Relaxed structures: Ta3Nb2CrC6

In Ta3Nb2CrC6, every Cr atom was replaced by Mo or W. Each began in the structure of Ta3Nb2CrC6, and the atoms and the lattice relaxed within its symmetry.

Ta3Nb2CrC6 (P3m1), spin-polarized, relaxed in r2SCAN (VASP):
{"group": "P3m1", "cell": {"a": 3.153, "c": 15.169}, "sites": [["C", "1a", 0, 0, 0.2432], ["C", "1a", 0, 0, 0.752], ["C", "1b", "1/3", "2/3", 0.4103], ["C", "1b", "1/3", "2/3", 0.9242], ["C", "1c", "2/3", "1/3", 0.0905], ["C", "1c", "2/3", "1/3", 0.5799], ["Cr", "1b", "1/3", "2/3", 0.1668], ["Nb", "1b", "1/3", "2/3", 0.6669], ["Nb", "1c", "2/3", "1/3", 0.8364], ["Ta", "1a", 0, 0, 0.0098], ["Ta", "1a", 0, 0, 0.4966], ["Ta", "1c", "2/3", "1/3", 0.3235]]}

Ta3Nb2MoC6 (P3m1), unstable to distortion according to a learned potential, relaxed in PBEsol (VASP):
{"group": "P3m1", "cell": {"a": 3.132, "c": 15.325}, "sites": [["C", "1a", 0, 0, 0.2479], ["C", "1a", 0, 0, 0.7506], ["C", "1b", "1/3", "2/3", 0.4142], ["C", "1b", "1/3", "2/3", 0.92], ["C", "1c", "2/3", "1/3", 0.0856], ["C", "1c", "2/3", "1/3", 0.5818], ["Mo", "1b", "1/3", "2/3", 0.1668], ["Nb", "1b", "1/3", "2/3", 0.6669], ["Nb", "1c", "2/3", "1/3", 0.8342], ["Ta", "1a", 0, 0, 0.0025], ["Ta", "1a", 0, 0, 0.499], ["Ta", "1c", "2/3", "1/3", 0.3306]]}

Ta3Nb2WC6 (P3m1), relaxed in PBEsol (VASP):
{"group": "P3m1", "cell": {"a": 3.131, "c": 15.34}, "sites": [["C", "1a", 0, 0, 0.2471], ["C", "1a", 0, 0, 0.7506], ["C", "1b", "1/3", "2/3", 0.4144], ["C", "1b", "1/3", "2/3", 0.9198], ["C", "1c", "2/3", "1/3", 0.0864], ["C", "1c", "2/3", "1/3", 0.5818], ["Nb", "1b", "1/3", "2/3", 0.6668], ["Nb", "1c", "2/3", "1/3", 0.8342], ["Ta", "1a", 0, 0, 0.002], ["Ta", "1a", 0, 0, 0.4991], ["Ta", "1c", "2/3", "1/3", 0.331], ["W", "1b", "1/3", "2/3", 0.1668]]}
